Relaxed structures: WCrO6

Biaxial strain was applied to WCrO6 in the (001) plane. Positive strain is tensile. Indices refer to the conventional cell of the ordered crystal (P21/m). The atoms and the rest of the lattice relaxed, so that the only stress is the imposed one.

WCrO6 (P21/m), +1% biaxial strain in the (001) plane, relaxed in rev-vdW-DF2 (VASP):
{"group": "P2_1/m", "cell": {"a": 3.935, "b": 3.657, "c": 13.635, "beta": 90.03}, "sites": [["Cr", "2e", 0.3935, 0.25, 0.4108], ["O", "2e", 0.0022, 0.25, 0.0675], ["O", "2e", 0.0097, 0.75, 0.5808], ["O", "2e", 0.0295, 0.25, 0.765], ["O", "2e", 0.4728, 0.25, 0.2968], ["O", "2e", 0.4799, 0.75, 0.0939], ["O", "2e", 0.4865, 0.75, 0.4424], ["W", "2e", 0.0627, 0.25, 0.89]]}

WCrO6 (P21/m), +2% biaxial strain in the (001) plane, relaxed in rev-vdW-DF2 (VASP):
{"group": "P2_1/m", "cell": {"a": 3.974, "b": 3.693, "c": 13.46, "beta": 90.13}, "sites": [["Cr", "2e", 0.3905, 0.25, 0.4112], ["O", "2e", 0.0009, 0.75, 0.9321], ["O", "2e", 0.0083, 0.75, 0.5815], ["O", "2e", 0.0301, 0.25, 0.7644], ["O", "2e", 0.4733, 0.25, 0.296], ["O", "2e", 0.4797, 0.75, 0.0937], ["O", "2e", 0.4822, 0.75, 0.4425], ["W", "2e", 0.0687, 0.25, 0.8909]]}

WCrO6 (P21/m), +3% biaxial strain in the (001) plane, relaxed in rev-vdW-DF2 (VASP):
{"group": "P2_1/m", "cell": {"a": 4.013, "b": 3.729, "c": 13.297, "beta": 90.14}, "sites": [["Cr", "2e", 0.3883, 0.25, 0.4116], ["O", "2e", 0.0047, 0.75, 0.9319], ["O", "2e", 0.0062, 0.75, 0.5822], ["O", "2e", 0.0311, 0.25, 0.7638], ["O", "2e", 0.4749, 0.25, 0.2952], ["O", "2e", 0.4785, 0.75, 0.4426], ["O", "2e", 0.4796, 0.75, 0.0936], ["W", "2e", 0.0745, 0.25, 0.8917]]}

WCrO6 (P21/m), +3% biaxial strain in the (001) plane, other dimensions held, relaxed in rev-vdW-DF2 (VASP):
{"group": "P2_1/m", "cell": {"a": 4.013, "b": 3.729, "c": 13.848, "beta": 90.08}, "sites": [["Cr", "2e", 0.39, 0.75, 0.5854], ["O", "2e", 0.0038, 0.25, 0.0659], ["O", "2e", 0.0049, 0.25, 0.4204], ["O", "2e", 0.0307, 0.75, 0.2277], ["O", "2e", 0.478, 0.75, 0.6972], ["O", "2e", 0.4794, 0.25, 0.5552], ["O", "2e", 0.4814, 0.25, 0.9092], ["W", "2e", 0.0724, 0.75, 0.1049]]}
